Relaxed structures: SrPtCuZn

In SrPtCuZn, one Zn atom in 8 was replaced by Ag or Hg. All runs used one cell of 32 atoms, in which the atoms and the lattice relaxed.

SrPtCuZn (R3m), relaxed in r2SCAN+D3(BJ)-ATM:
{"group": "R3m", "cell": {"a": 4.332, "c": 15.588}, "sites": [["Cu", "3a", 0, 0, 0.1881], ["Pt", "3a", 0, 0, 0.8052], ["Sr", "3a", 0, 0, 0], ["Zn", "3a", 0, 0, 0.4931]]}

SrPtCuZn (R3m), relaxed in HSE12s:
{"group": "R3m", "cell": {"a": 4.403, "c": 15.709}, "sites": [["Cu", "3a", 0, 0, 0.1892], ["Pt", "3a", 0, 0, 0.8057], ["Sr", "3a", 0, 0, 0.0009], ["Zn", "3a", 0, 0, 0.4905]]}

Ag substituting for Zn in SrPtCuZn (R3m), 1 in 8, relaxed in r2SCAN:
{"group": "R3m", "cell": {"a": 8.734, "c": 31.347}, "sites": [["Ag", "3a", 0, 0, 0.2432], ["Cu", "3a", 0, 0, 0.4066], ["Cu", "3a", 0, 0, 0.9064], ["Cu", "9b", 0, 0.5, 0.407], ["Cu", "9b", 0.1697, 0.3393, 0.2395], ["Pt", "3a", 0, 0, 0.0968], ["Pt", "3a", 0, 0, 0.5977], ["Pt", "9b", 0.0085, 0.5043, 0.598], ["Pt", "9b", 0.1667, 0.3333, 0.4299], ["Sr", "3a", 0, 0, 0.0003], ["Sr", "3a", 0, 0, 0.4999], ["Sr", "9b", 0.0032, 0.5016, 0.9997], ["Sr", "9b", 0.1669, 0.3338, 0.8336], ["Zn", "3a", 0, 0, 0.7537], ["Zn", "9b", 0, 0.5, 0.7542], ["Zn", "9b", 0.001, 0.5005, 0.2548]]}

Ag substituting for Zn in SrPtCuZn (R3m), 1 in 8, relaxed in PBEsol:
{"group": "R3m", "cell": {"a": 8.685, "c": 30.938}, "sites": [["Ag", "3a", 0, 0, 0.7566], ["Cu", "3a", 0, 0, 0.0937], ["Cu", "3a", 0, 0, 0.5936], ["Cu", "9b", 0.0058, 0.5029, 0.0941], ["Cu", "9b", 0.1667, 0.3333, 0.9267], ["Pt", "3a", 0, 0, 0.4019], ["Pt", "3a", 0, 0, 0.9027], ["Pt", "9b", 0, 0.5, 0.9031], ["Pt", "9b", 0.1705, 0.3411, 0.7351], ["Sr", "3a", 0, 0, 0.5], ["Sr", "3a", 0, 0, 0.9996], ["Sr", "9b", 0.0007, 0.5004, 0.4997], ["Sr", "9b", 0.1684, 0.3367, 0.3337], ["Zn", "3a", 0, 0, 0.2464], ["Zn", "9b", 0.1667, 0.3334, 0.5793], ["Zn", "9b", 0.1671, 0.3341, 0.0787]]}

Ag substituting for Zn in SrPtCuZn (R3m), 1 in 8, relaxed in r2SCAN+D3(BJ)-ATM:
{"group": "R3m", "cell": {"a": 8.7, "c": 31.113}, "sites": [["Ag", "3a", 0, 0, 0.7424], ["Cu", "3a", 0, 0, 0.4061], ["Cu", "3a", 0, 0, 0.9063], ["Cu", "9b", 0.1667, 0.3334, 0.2399], ["Cu", "9b", 0.1698, 0.3395, 0.7392], ["Pt", "3a", 0, 0, 0.0982], ["Pt", "3a", 0, 0, 0.5973], ["Pt", "9b", 0.008, 0.504, 0.0984], ["Pt", "9b", 0.1667, 0.3334, 0.9304], ["Sr", "3a", 0, 0, 0.0001], ["Sr", "3a", 0, 0, 0.5004], ["Sr", "9b", 0.0001, 0.5, 0.0003], ["Sr", "9b", 0.0034, 0.5017, 0.4998], ["Zn", "3a", 0, 0, 0.2534], ["Zn", "9b", 0, 0.5, 0.2541], ["Zn", "9b", 0.0008, 0.5004, 0.7547]]}

Ag substituting for Zn in SrPtCuZn (R3m), 1 in 8, relaxed in HSE12s:
{"group": "R3m", "cell": {"a": 8.852, "c": 31.3}, "sites": [["Ag", "3a", 0, 0, 0.7533], ["Cu", "3a", 0, 0, 0.095], ["Cu", "3a", 0, 0, 0.5944], ["Cu", "9b", 0.0054, 0.5027, 0.0947], ["Cu", "9b", 0.1667, 0.3334, 0.9275], ["Pt", "3a", 0, 0, 0.4022], ["Pt", "3a", 0, 0, 0.9029], ["Pt", "9b", 0.1667, 0.3333, 0.2365], ["Pt", "9b", 0.1719, 0.3438, 0.7355], ["Sr", "3a", 0, 0, 0.0003], ["Sr", "3a", 0, 0, 0.5005], ["Sr", "9b", 0.0014, 0.5007, 0.5002], ["Sr", "9b", 0.1685, 0.337, 0.3339], ["Zn", "3a", 0, 0, 0.245], ["Zn", "9b", 0.1667, 0.3334, 0.5782], ["Zn", "9b", 0.1673, 0.3346, 0.0774]]}

Ag substituting for Zn in SrPtCuZn (R3m), 1 in 8, relaxed in HSE06:
{"group": "R3m", "cell": {"a": 8.835, "c": 31.338}, "sites": [["Ag", "3a", 0, 0, 0.7537], ["Cu", "3a", 0, 0, 0.0944], ["Cu", "3a", 0, 0, 0.5939], ["Cu", "9b", 0.0055, 0.5028, 0.0944], ["Cu", "9b", 0.1667, 0.3334, 0.927], ["Pt", "3a", 0, 0, 0.4023], ["Pt", "3a", 0, 0, 0.9032], ["Pt", "9b", 0.1667, 0.3334, 0.2368], ["Pt", "9b", 0.1716, 0.3433, 0.7358], ["Sr", "3a", 0, 0, 0.0002], ["Sr", "3a", 0, 0, 0.5004], ["Sr", "9b", 0.0015, 0.5008, 0.5001], ["Sr", "9b", 0.1684, 0.3369, 0.3339], ["Zn", "3a", 0, 0, 0.2452], ["Zn", "9b", 0.1667, 0.3334, 0.5785], ["Zn", "9b", 0.1673, 0.3346, 0.0777]]}

Hg substituting for Zn in SrPtCuZn (R3m), 1 in 8, relaxed in r2SCAN:
{"group": "R3m", "cell": {"a": 8.75, "c": 31.386}, "sites": [["Cu", "3a", 0, 0, 0.0933], ["Cu", "3a", 0, 0, 0.5935], ["Cu", "9b", 0.0002, 0.5001, 0.0928], ["Cu", "9b", 0.0092, 0.5046, 0.594], ["Hg", "3a", 0, 0, 0.2586], ["Pt", "3a", 0, 0, 0.4031], ["Pt", "3a", 0, 0, 0.9026], ["Pt", "9b", 0, 0.5, 0.4036], ["Pt", "9b", 0.1719, 0.3439, 0.2348], ["Sr", "3a", 0, 0, 0.0002], ["Sr", "3a", 0, 0, 0.4995], ["Sr", "9b", 0.1675, 0.335, 0.8335], ["Sr", "9b", 0.1683, 0.3367, 0.3332], ["Zn", "3a", 0, 0, 0.7469], ["Zn", "9b", 0.1667, 0.3334, 0.0789], ["Zn", "9b", 0.1671, 0.3341, 0.5786]]}

Hg substituting for Zn in SrPtCuZn (R3m), 1 in 8, relaxed in PBEsol:
{"group": "R3m", "cell": {"a": 8.703, "c": 30.976}, "sites": [["Cu", "3a", 0, 0, 0.0935], ["Cu", "3a", 0, 0, 0.5936], ["Cu", "9b", 0.0003, 0.5002, 0.0932], ["Cu", "9b", 0.009, 0.5045, 0.5943], ["Hg", "3a", 0, 0, 0.2582], ["Pt", "3a", 0, 0, 0.4024], ["Pt", "3a", 0, 0, 0.9022], ["Pt", "9b", 0.0001, 0.5, 0.4032], ["Pt", "9b", 0.1716, 0.3432, 0.2346], ["Sr", "3a", 0, 0, 0.0001], ["Sr", "3a", 0, 0, 0.4994], ["Sr", "9b", 0.1675, 0.335, 0.8335], ["Sr", "9b", 0.1684, 0.3369, 0.3332], ["Zn", "3a", 0, 0, 0.747], ["Zn", "9b", 0.1667, 0.3335, 0.079], ["Zn", "9b", 0.167, 0.3341, 0.5787]]}

Hg substituting for Zn in SrPtCuZn (R3m), 1 in 8, relaxed in r2SCAN+D3(BJ)-ATM:
{"group": "R3m", "cell": {"a": 8.716, "c": 31.154}, "sites": [["Cu", "3a", 0, 0, 0.4064], ["Cu", "3a", 0, 0, 0.9062], ["Cu", "9b", 0.1668, 0.3336, 0.7401], ["Cu", "9b", 0.1714, 0.3427, 0.2389], ["Hg", "3a", 0, 0, 0.2405], ["Pt", "3a", 0, 0, 0.0974], ["Pt", "3a", 0, 0, 0.5979], ["Pt", "9b", 0.01, 0.505, 0.5991], ["Pt", "9b", 0.1667, 0.3334, 0.4302], ["Sr", "3a", 0, 0, 0.0007], ["Sr", "3a", 0, 0, 0.4999], ["Sr", "9b", 0.002, 0.501, 0.9999], ["Sr", "9b", 0.0041, 0.5021, 0.5002], ["Zn", "3a", 0, 0, 0.7528], ["Zn", "9b", 0.0001, 0.5001, 0.7544], ["Zn", "9b", 0.0006, 0.5003, 0.2547]]}

Hg substituting for Zn in SrPtCuZn (R3m), 1 in 8, relaxed in HSE12s:
{"group": "R3m", "cell": {"a": 8.866, "c": 31.348}, "sites": [["Cu", "3a", 0, 0, 0.4056], ["Cu", "3a", 0, 0, 0.9057], ["Cu", "9b", 0.1667, 0.3335, 0.7393], ["Cu", "9b", 0.1708, 0.3417, 0.2384], ["Hg", "3a", 0, 0, 0.246], ["Pt", "3a", 0, 0, 0.0973], ["Pt", "3a", 0, 0, 0.5972], ["Pt", "9b", 0.0111, 0.5056, 0.5982], ["Pt", "9b", 0.1667, 0.3333, 0.43], ["Sr", "3a", 0, 0, 0.4993], ["Sr", "3a", 0, 0, 0], ["Sr", "9b", 0.0015, 0.5008, 0.9995], ["Sr", "9b", 0.0018, 0.5009, 0.4997], ["Zn", "3a", 0, 0, 0.7544], ["Zn", "9b", 0.0001, 0.5, 0.7553], ["Zn", "9b", 0.0008, 0.5004, 0.256]]}

Hg substituting for Zn in SrPtCuZn (R3m), 1 in 8, relaxed in HSE06:
{"group": "R3m", "cell": {"a": 8.852, "c": 31.367}, "sites": [["Cu", "3a", 0, 0, 0.094], ["Cu", "3a", 0, 0, 0.5939], ["Cu", "9b", 0.0001, 0.5001, 0.0936], ["Cu", "9b", 0.0084, 0.5042, 0.5946], ["Hg", "3a", 0, 0, 0.2543], ["Pt", "3a", 0, 0, 0.403], ["Pt", "3a", 0, 0, 0.903], ["Pt", "9b", "1/6", "1/3", 0.737], ["Pt", "9b", 0.1722, 0.3444, 0.2354], ["Sr", "3a", 0, 0, 0.0006], ["Sr", "3a", 0, 0, 0.4999], ["Sr", "9b", 0.1673, 0.3347, 0.8338], ["Sr", "9b", 0.1676, 0.3353, 0.3335], ["Zn", "3a", 0, 0, 0.7458], ["Zn", "9b", 0.1667, 0.3334, 0.0783], ["Zn", "9b", 0.1671, 0.3343, 0.5776]]}
